Crystal record: TiNb2Si2 (P4/mbm)

TiNb2Si2 was modelled from TiTa2Si2 (P4/mbm) by replacing Ta by Nb.

Method
r2SCAN: meta-GGA DFT (our DFT code), gave the structure
PBEsol: plane-wave DFT (our DFT code), relaxed for itself
PET-MAD-S 1.6: machine-learned potential, relaxed for itself

Computing times, on virtual CPUs of a shared AMD EPYC server
Method | k-points | One run
r2SCAN (our DFT code) | 5×5×8 | 29 s on 1 CPU
PBEsol (our DFT code) | 5×5×8 | 19 s on 1 CPU
r2SCAN+rVV10 (VASP) | 5×5×8 | not given
r2SCAN-L (VASP) | 5×5×8 | not given
HSE06 (our DFT code) | 5×5×8 | 54 s on 4 CPUs
PET-MAD-S 1.6 | n/a | under 1 s on 1 CPU
One run is the wall time to compute the 10-atom cell from scratch, at fixed geometry with those k-points, plus any analysis of its bands, orbitals and charges, which differs between methods.

The resistivity is only the part that phonons cause in a perfect, ordered crystal, by the Boltzmann equation with harmonic phonons and no thermal expansion. In tests, half of 74 compounds measured 1.1 to 2 times r2SCAN's value, or 1.2 to 2.1 times PBEsol's, in part from their defects. A quarter measured more, carbides often several times as much, and a few about a third less than was computed. The mean over directions is the inverse of the mean conductivity, and is near a polycrystal's value.

Properties
Property | Method and value
Formation energy (eV/atom) | r2SCAN gives −0.824, PBEsol gives −0.831, PET-MAD-S 1.6 gives −0.804
Volume per atom (Å³) | r2SCAN gives 15.53, PBEsol gives 15.28, PET-MAD-S 1.6 gives 15.60
Resistivity from phonons at 300 K (mean over directions), in μΩ cm | r2SCAN gives 27.9, PBEsol gives 27.4
Bulk modulus (GPa) | PBEsol gives 193, PET-MAD-S 1.6 gives 159

It has no band gap in r2SCAN, and the states at the Fermi level are mainly Nb d and Ti d. It has none in HSE06 either. BLYP in the program VASP disagrees on the formation energy, giving −0.548 eV/atom.

Stability
At 0 K, r2SCAN finds no imaginary vibration in a supercell of 160 atoms.

Structure
{"space_group": "P4/mbm (No. 127)", "abc_angstrom": [6.667, 6.667, 3.494], "angles": [90, 90, 90], "sites": [["Si", "4g", 0.1272, 0.3728, 0], ["Ti", "2a", 0, 0, 0], ["Nb", "4h", 0.3278, 0.1722, 0.5]]}